Computed properties of Sn3Ge7 (R3m)

The starting structure is that of Ge (Fd-3m), with 3/10 of the Ge replaced by Sn in one ordered arrangement.

How was it computed?
Structure relaxed by PBEsol in the program VASP. Relaxed separately: the machine-learned potential PET-OMAD-S.

Computing times, on virtual CPUs of a shared server
Method | k-points | One run
PBEsol (VASP) | 8×8×8 | 2.5 min on 8 CPUs
SCAN (VASP) | 8×8×8 | 11 min on 4 CPUs
PET-OMAD-S | n/a | under 1 s on 1 CPU
One run is the wall time to compute the 10-atom cell from scratch, at fixed geometry with those k-points, plus any analysis of its bands, orbitals and charges, which differs between methods.

The density of states is a broadened average over interpolated bands, and can be 20% or more from the value at the Fermi level itself. The orbitals' densities at the program's own Fermi level add up to more than the PBEsol density of states. Two such values in three are over 10% too low, and some by half.

Where are the atoms?
The crystal is trigonal, R3m (No. 160, hexagonal axes), with a = 4.204 Å, c = 51.527 Å. Its sites are Ge 3a (0, 0, 0.3531), 3a (0, 0, 0.4008), 3a (0, 0, 0.7485), 3a (0, 0, 0.7962), 3a (0, 0, 0.1990), 3a (0, 0, 0.6022), 3a (0, 0, 0.9500); Sn 3a (0, 0, 0.0015), 3a (0, 0, 0.1479), 3a (0, 0, 0.5507).

What does the calculation predict?
Method | Formation energy (eV/atom) | Volume per atom (Å³) | Bulk modulus (GPa) | Density of states at E_F (states/eV per atom)
PBEsol | 0.049 | 26.29 | n/a | 0.06
PET-OMAD-S | 0.047 | 26.27 | 53 | n/a

It has no band gap in PBEsol, and the states at the Fermi level are mainly Ge p and Sn p.

What is known of its stability?
At 0 K, PET-OMAD-S finds no imaginary vibration in a supercell of 40 atoms. In PBEsol it is unstable against its elements.